Relaxed structures: Pd4Ag3Ga

Films of Pd4Ag3Ga with (100) faces were cut to different thicknesses. Each has the bulk's composition, and bare surfaces. Indices refer to the conventional cell of the ordered crystal (I4/mmm). On the tetragonal axes of the simpler crystal in which Ga and Ag aren't told apart, (100) is of the type {110}. The in-plane lattice was held at the bulk's, and all atoms relaxed.

Pd4Ag3Ga (I4/mmm), relaxed in PBEsol:
{"group": "I4/mmm", "cell": {"a": 4.155, "c": 14.096}, "sites": [["Ag", "2a", 0, 0, 0], ["Ag", "4e", 0, 0, 0.2497], ["Ga", "2b", 0, 0, 0.5], ["Pd", "8g", 0, 0.5, 0.1182]]}

The (100) surface of Pd4Ag3Ga (I4/mmm), 4.2 Å film, relaxed in r2SCAN:
16
Lattice="14.1122 0 0 0 4.2089 0 0 0 15.0775" pbc="T T F"
Ag 7.056 2.104 5.835
Pd 5.383 0 6.469
Pd 8.729 0 6.469
Ag 3.474 2.104 6.524
Ag 10.638 2.104 6.524
Ga 0 2.104 6.747
Pd 1.43 0 6.805
Pd 12.682 0 6.805
Ga 7.056 0 8.331
Pd 5.626 2.104 8.272
Pd 8.487 2.104 8.272
Ag 3.582 0 8.554
Ag 10.53 0 8.554
Pd 1.673 2.104 8.609
Pd 12.439 2.104 8.609
Ag 0 0 9.242

The (100) surface of Pd4Ag3Ga (I4/mmm), 4.2 Å film, relaxed in PBEsol:
16
Lattice="14.0971 0 0 0 4.1547 0 0 0 15.0775" pbc="T T F"
Ag 7.049 2.077 5.892
Pd 5.351 0 6.466
Pd 8.746 0 6.466
Ag 3.461 2.077 6.535
Ag 10.637 2.077 6.535
Pd 1.442 0 6.816
Pd 12.655 0 6.816
Ga 0 2.077 6.769
Ga 7.049 0 8.309
Pd 5.606 2.077 8.261
Pd 8.491 2.077 8.261
Ag 3.588 0 8.543
Ag 10.509 0 8.543
Pd 1.698 2.077 8.612
Pd 12.399 2.077 8.612
Ag 0 0 9.186

The (100) surface of Pd4Ag3Ga (I4/mmm), 6.2 Å film, relaxed in r2SCAN:
24
Lattice="14.1122 0 0 0 4.2089 0 0 0 17.155" pbc="T T F"
Ag 7.056 2.104 6.202
Pd 1.536 0 6.436
Pd 12.576 0 6.436
Ga 0 2.104 6.521
Ag 3.549 2.104 6.519
Ag 10.564 2.104 6.519
Pd 5.411 0 6.673
Pd 8.701 0 6.673
Ag 0 0 8.577
Ag 3.447 0 8.577
Ga 7.056 0 8.577
Ag 10.666 0 8.577
Pd 1.661 2.104 8.577
Pd 5.526 2.104 8.577
Pd 8.586 2.104 8.577
Pd 12.451 2.104 8.577
Pd 5.411 0 10.482
Pd 8.701 0 10.482
Ga 0 2.104 10.634
Ag 3.549 2.104 10.636
Ag 10.564 2.104 10.636
Pd 1.536 0 10.719
Pd 12.576 0 10.719
Ag 7.056 2.104 10.952

The (100) surface of Pd4Ag3Ga (I4/mmm), 6.2 Å film, relaxed in PBEsol:
24
Lattice="14.0971 0 0 0 4.1547 0 0 0 17.155" pbc="T T F"
Ag 7.049 2.077 6.251
Pd 1.558 0 6.476
Pd 12.539 0 6.476
Ga 0 2.077 6.536
Ag 3.543 2.077 6.545
Ag 10.554 2.077 6.545
Pd 5.397 0 6.682
Pd 8.701 0 6.682
Ag 0 0 8.577
Ag 3.457 0 8.577
Ga 7.049 0 8.577
Ag 10.64 0 8.577
Pd 1.67 2.077 8.577
Pd 5.5 2.077 8.577
Pd 8.597 2.077 8.577
Pd 12.428 2.077 8.577
Pd 5.397 0 10.472
Pd 8.701 0 10.472
Ga 0 2.077 10.619
Ag 3.543 2.077 10.61
Ag 10.554 2.077 10.61
Pd 1.558 0 10.679
Pd 12.539 0 10.679
Ag 7.049 2.077 10.904

The (100) surface of Pd4Ag3Ga (I4/mmm), 8.3 Å film, relaxed in r2SCAN:
32
Lattice="14.1122 0 0 0 4.2089 0 0 0 19.2325" pbc="T T F"
Ag 7.056 2.104 6.081
Pd 1.513 0 6.497
Pd 12.6 0 6.497
Ag 3.476 2.104 6.482
Ag 10.637 2.104 6.482
Pd 5.411 0 6.629
Pd 8.701 0 6.629
Ga 0 2.104 6.592
Pd 5.448 2.104 8.438
Pd 8.664 2.104 8.438
Ga 7.056 0 8.539
Ag 3.466 0 8.571
Ag 10.646 0 8.571
Pd 1.658 2.104 8.615
Pd 12.454 2.104 8.615
Ag 0 0 8.679
Pd 5.398 0 10.618
Pd 8.714 0 10.618
Ag 7.056 2.104 10.554
Ga 0 2.104 10.694
Ag 3.59 2.104 10.661
Ag 10.522 2.104 10.661
Pd 1.608 0 10.794
Pd 12.504 0 10.794
Ga 7.056 0 12.64
Pd 1.645 2.104 12.603
Pd 12.468 2.104 12.603
Pd 5.543 2.104 12.736
Pd 8.569 2.104 12.736
Ag 3.581 0 12.751
Ag 10.532 0 12.751
Ag 0 0 13.151

The (100) surface of Pd4Ag3Ga (I4/mmm), 8.3 Å film, relaxed in PBEsol:
32
Lattice="14.0971 0 0 0 4.1547 0 0 0 19.2325" pbc="T T F"
Ag 7.049 2.077 6.185
Ag 3.464 2.077 6.517
Ag 10.634 2.077 6.517
Pd 1.523 0 6.551
Pd 12.574 0 6.551
Ga 0 2.077 6.63
Pd 5.375 0 6.652
Pd 8.722 0 6.652
Ga 7.049 0 8.536
Pd 5.41 2.077 8.459
Pd 8.687 2.077 8.459
Ag 3.464 0 8.583
Ag 10.633 0 8.583
Pd 1.665 2.077 8.632
Pd 12.432 2.077 8.632
Ag 0 0 8.703
Ag 7.049 2.077 10.529
Pd 5.383 0 10.601
Pd 8.714 0 10.601
Ag 3.585 2.077 10.649
Ag 10.512 2.077 10.649
Ga 0 2.077 10.696
Pd 1.639 0 10.773
Pd 12.458 0 10.773
Ga 7.049 0 12.602
Pd 1.674 2.077 12.58
Pd 12.423 2.077 12.58
Ag 3.585 0 12.715
Ag 10.512 0 12.715
Pd 5.525 2.077 12.682
Pd 8.572 2.077 12.682
Ag 0 0 13.047

The (100) surface of Pd4Ag3Ga (I4/mmm), 10.4 Å film, relaxed in r2SCAN:
40
Lattice="14.1122 0 0 0 4.2089 0 0 0 21.3099" pbc="T T F"
Ag 7.056 2.104 6.041
Pd 1.531 0 6.498
Pd 12.582 0 6.498
Ag 3.527 2.104 6.474
Ag 10.586 2.104 6.474
Pd 5.445 0 6.582
Pd 8.667 0 6.582
Ga 0 2.104 6.61
Pd 5.517 2.104 8.445
Pd 8.595 2.104 8.445
Ag 3.547 0 8.526
Ga 7.056 0 8.535
Ag 10.565 0 8.526
Pd 1.692 2.104 8.603
Pd 12.42 2.104 8.603
Ag 0 0 8.667
Pd 1.765 0 10.655
Pd 5.435 0 10.655
Pd 8.677 0 10.655
Pd 12.347 0 10.655
Ga 0 2.104 10.655
Ag 3.651 2.104 10.655
Ag 7.056 2.104 10.655
Ag 10.461 2.104 10.655
Ag 0 0 12.643
Pd 1.692 2.104 12.707
Pd 12.42 2.104 12.707
Ag 3.547 0 12.784
Ga 7.056 0 12.775
Ag 10.565 0 12.784
Pd 5.517 2.104 12.864
Pd 8.595 2.104 12.864
Pd 5.445 0 14.728
Pd 8.667 0 14.728
Ga 0 2.104 14.7
Pd 1.531 0 14.812
Pd 12.582 0 14.812
Ag 3.527 2.104 14.836
Ag 10.586 2.104 14.836
Ag 7.056 2.104 15.269

The (100) surface of Pd4Ag3Ga (I4/mmm), 10.4 Å film, relaxed in PBEsol:
40
Lattice="14.0971 0 0 0 4.1547 0 0 0 21.3099" pbc="T T F"
Ag 7.049 2.077 6.149
Ag 3.52 2.077 6.527
Ag 10.577 2.077 6.527
Pd 1.549 0 6.565
Pd 5.42 0 6.622
Pd 8.677 0 6.622
Pd 12.548 0 6.565
Ga 0 2.077 6.656
Pd 5.489 2.077 8.484
Pd 8.608 2.077 8.484
Ag 3.55 0 8.556
Ga 7.049 0 8.561
Ag 10.547 0 8.556
Pd 1.705 2.077 8.628
Pd 12.392 2.077 8.628
Ag 0 0 8.7
Pd 1.78 0 10.655
Pd 5.418 0 10.655
Pd 8.68 0 10.655
Pd 12.317 0 10.655
Ga 0 2.077 10.655
Ag 3.641 2.077 10.655
Ag 7.049 2.077 10.655
Ag 10.457 2.077 10.655
Ag 0 0 12.61
Ga 7.049 0 12.749
Pd 1.705 2.077 12.682
Pd 12.392 2.077 12.682
Ag 3.55 0 12.754
Ag 10.547 0 12.754
Pd 5.489 2.077 12.826
Pd 8.608 2.077 12.826
Pd 1.549 0 14.745
Pd 5.42 0 14.688
Pd 8.677 0 14.688
Pd 12.548 0 14.745
Ga 0 2.077 14.654
Ag 3.52 2.077 14.783
Ag 10.577 2.077 14.783
Ag 7.049 2.077 15.161
